Relaxed structures: NbMoN

Films of NbMoN with (100) faces were cut to different thicknesses. Each has the bulk's composition, and bare surfaces. Indices refer to the conventional cell of the ordered crystal (P4/nmm). The in-plane lattice was held at the bulk's, and all atoms relaxed.

NbMoN (P4/nmm), relaxed in r2SCAN:
{"group": "P4/nmm", "origin": 2, "cell": {"a": 3.091, "c": 7.797}, "sites": [["Mo", "2c", 0.25, 0.25, 0.4037], ["N", "2c", 0.25, 0.25, 0.1277], ["Nb", "2c", 0.25, 0.25, 0.8357]]}

NbMoN (P4/nmm), relaxed in PBEsol:
{"group": "P4/nmm", "origin": 2, "cell": {"a": 3.073, "c": 7.739}, "sites": [["Mo", "2c", 0.25, 0.25, 0.4034], ["N", "2c", 0.25, 0.25, 0.1285], ["Nb", "2c", 0.25, 0.25, 0.8384]]}

The (100) surface of NbMoN (P4/nmm), 6.1 Å film, relaxed in r2SCAN:
12
Lattice="3.0908 0 0 0 7.797 0 0 0 17.6087" pbc="T T F"
N 1.545 6.766 6.489
Nb 1.545 0.962 6.645
Mo 1.545 4.72 6.583
N 0 0.998 8.026
Mo 0 3.192 7.954
Nb 0 6.528 8.027
Nb 1.545 1.269 9.582
N 1.545 6.799 9.583
Mo 1.545 4.605 9.655
Mo 0 3.077 11.026
Nb 0 6.835 10.964
N 0 1.031 11.12

The (100) surface of NbMoN (P4/nmm), 6.1 Å film, relaxed in PBEsol:
12
Lattice="3.0726 0 0 0 7.7386 0 0 0 17.6087" pbc="T T F"
N 1.536 6.68 6.492
Nb 1.536 0.94 6.649
Mo 1.536 4.671 6.596
N 0 1.002 8.017
Mo 0 3.152 7.975
Nb 0 6.519 8.04
Nb 1.536 1.22 9.568
Mo 1.536 4.587 9.633
N 1.536 6.737 9.592
Mo 0 3.068 11.013
Nb 0 6.798 10.96
N 0 1.058 11.117

The (100) surface of NbMoN (P4/nmm), 7.7 Å film, relaxed in r2SCAN:
15
Lattice="3.0908 0 0 0 7.797 0 0 0 19.1449" pbc="T T F"
N 1.545 6.77 6.477
Nb 1.545 0.95 6.611
Mo 1.545 4.75 6.553
N 0 1.037 8.047
Mo 0 3.222 7.961
Nb 0 6.586 8.044
Nb 1.545 1.341 9.572
Mo 1.545 4.681 9.572
N 1.545 6.837 9.572
N 0 1.037 11.098
Nb 0 6.586 11.101
Mo 0 3.222 11.184
Nb 1.545 0.95 12.534
Mo 1.545 4.75 12.592
N 1.545 6.77 12.668

The (100) surface of NbMoN (P4/nmm), 7.7 Å film, relaxed in PBEsol:
15
Lattice="3.0726 0 0 0 7.7386 0 0 0 19.1449" pbc="T T F"
N 1.536 6.685 6.47
Nb 1.536 0.926 6.625
Mo 1.536 4.706 6.566
N 0 1.053 8.044
Mo 0 3.198 7.979
Nb 0 6.578 8.058
Nb 1.536 1.304 9.572
Mo 1.536 4.659 9.572
N 1.536 6.786 9.572
N 0 1.053 11.101
Nb 0 6.578 11.087
Mo 0 3.198 11.166
Nb 1.536 0.926 12.52
Mo 1.536 4.706 12.579
N 1.536 6.685 12.675

The (100) surface of NbMoN (P4/nmm), 9.2 Å film, relaxed in r2SCAN:
18
Lattice="3.0908 0 0 0 7.797 0 0 0 20.6812" pbc="T T F"
Mo 1.545 4.753 6.547
N 1.545 6.792 6.475
Nb 1.545 0.983 6.665
Mo 0 3.193 7.937
N 0 0.99 8.047
Nb 0 6.537 7.99
Nb 1.545 1.301 9.585
Mo 1.545 4.645 9.577
N 1.545 6.801 9.587
N 0 0.996 11.094
Mo 0 3.152 11.104
Nb 0 6.496 11.097
N 1.545 6.807 12.635
Nb 1.545 1.26 12.691
Mo 1.545 4.604 12.744
Nb 0 6.814 14.016
Mo 0 3.044 14.134
N 0 1.005 14.206

The (100) surface of NbMoN (P4/nmm), 9.2 Å film, relaxed in PBEsol:
18
Lattice="3.0726 0 0 0 7.7386 0 0 0 20.6812" pbc="T T F"
N 1.536 6.67 6.464
Mo 1.536 4.685 6.56
Nb 1.536 0.917 6.668
N 0 1.009 8.044
Mo 0 3.157 7.964
Nb 0 6.538 8.021
Nb 1.536 1.264 9.588
Mo 1.536 4.619 9.573
N 1.536 6.752 9.598
N 0 0.987 11.083
Mo 0 3.119 11.108
Nb 0 6.475 11.093
N 1.536 6.729 12.637
Nb 1.536 1.201 12.66
Mo 1.536 4.581 12.717
Nb 0 6.822 14.013
Mo 0 3.054 14.121
N 0 1.069 14.217

The (100) surface of NbMoN (P4/nmm), 10.8 Å film, relaxed in r2SCAN:
21
Lattice="3.0908 0 0 0 7.797 0 0 0 22.2174" pbc="T T F"
Mo 1.545 4.766 6.536
N 1.545 6.793 6.48
Nb 1.545 0.986 6.674
Mo 0 3.214 7.935
N 0 1.011 8.049
Nb 0 6.554 8.017
Mo 1.545 4.66 9.547
Nb 1.545 1.306 9.567
N 1.545 6.812 9.575
N 0 1.003 11.109
Mo 0 3.164 11.109
Nb 0 6.509 11.109
N 1.545 6.812 12.642
Nb 1.545 1.306 12.651
Mo 1.545 4.66 12.67
N 0 1.011 14.169
Nb 0 6.554 14.2
Mo 0 3.214 14.282
Nb 1.545 0.986 15.543
Mo 1.545 4.766 15.681
N 1.545 6.793 15.737

The (100) surface of NbMoN (P4/nmm), 10.8 Å film, relaxed in PBEsol:
21
Lattice="3.0726 0 0 0 7.7386 0 0 0 22.2174" pbc="T T F"
N 1.536 6.695 6.474
Mo 1.536 4.712 6.558
Nb 1.536 0.944 6.689
Mo 0 3.19 7.963
Nb 0 6.552 8.047
N 0 1.034 8.051
Nb 1.536 1.278 9.574
Mo 1.536 4.638 9.557
N 1.536 6.766 9.589
N 0 1.008 11.109
Mo 0 3.145 11.109
Nb 0 6.49 11.109
Nb 1.536 1.278 12.643
N 1.536 6.766 12.629
Mo 1.536 4.638 12.661
N 0 1.034 14.166
Nb 0 6.552 14.171
Mo 0 3.19 14.254
Nb 1.536 0.944 15.529
Mo 1.536 4.712 15.66
N 1.536 6.695 15.744
